Crystal record: TiMoRu3Ir3 (P4mm)

This crystal was built from TiMoRu3Ni3 (P4mm; itself made from TaCo3 by substitution) by replacing Ni by Ir.

How was it computed?
r2SCAN: meta-GGA DFT (VASP), gave the structure
MACE-MPA-0: machine-learned potential, relaxed for itself

Computing times, on virtual CPUs of a shared Intel Xeon server
Method | k-points | One run
r2SCAN (VASP) | 9×9×5 | not given
r2SCAN (GPAW) | 9×9×5 | 3.3 min on 8 CPUs
rSCAN (VASP) | 9×9×5 | not given
MACE-MPA-0 | n/a | under 1 s on 1 CPU
One run is the wall time to compute the 8-atom cell from scratch, at fixed geometry with those k-points, plus any analysis of its bands, orbitals and charges, which differs between methods.

The density of states is a broadened average over interpolated bands, and can be 20% or more from the value at the Fermi level itself.

Where are the atoms?
Tetragonal, P4mm (No. 99), with a = 3.856 Å, c = 7.674 Å
Ti 1a (0, 0, 0.999)
Ir 1b (1/2, 1/2, 0.500), 2c (0, 1/2, 0.750)
Mo 1a (0, 0, 0.491)
Ru 1b (1/2, 1/2, 0.002), 2c (0, 1/2, 0.254)

What does the calculation predict?
Property | r2SCAN | MACE-MPA-0
Formation energy (eV/atom) | −0.355 | −0.313
Volume per atom (Å³) | 14.27 | 14.56
Bulk modulus (GPa) | n/a | 299
Density of states at E_F (states/eV per atom) | 0.79 | n/a

It has no band gap in r2SCAN, and the states at the Fermi level are mainly Ru d and Ir d. Local-orbital vdW-DF2 in the program SIESTA disagrees on the volume per atom, giving 15.58 Å³.

What is known of its stability?
At 0 K, MACE-MPA-0 finds no imaginary vibration in a supercell of 32 atoms.